Relaxed structures: ZrTiTe4

In ZrTiTe4, a fraction x of the Zr atoms was replaced by Hf. Every composition used one cell of 12 atoms with 2 of these sites, and the atoms and the lattice relaxed.

HfZrTi2Te8 (C2/m), relaxed in rev-vdW-DF2 (VASP):
{"group": "C2/m", "cell": {"a": 13.194, "b": 7.68, "c": 9.37, "beta": 134.67}, "sites": [["Hf", "2a", 0, 0, 0], ["Te", "4i", 0.04, 0, 0.3417], ["Te", "4i", 0.0403, 0.5, 0.3438], ["Te", "8j", 0.2234, 0.2484, 0.1753], ["Ti", "4f", 0.25, 0.25, 0.5], ["Zr", "2b", 0, 0.5, 0]]}

HfTiTe4 (P2/m), relaxed in rev-vdW-DF2 (VASP):
{"group": "P2/m", "cell": {"a": 6.61, "b": 3.838, "c": 6.655, "beta": 90.07}, "sites": [["Hf", "1a", 0, 0, 0], ["Te", "2m", 0.2616, 0, 0.3416], ["Te", "2n", 0.2696, 0.5, 0.8258], ["Ti", "1f", 0, 0.5, 0.5]]}
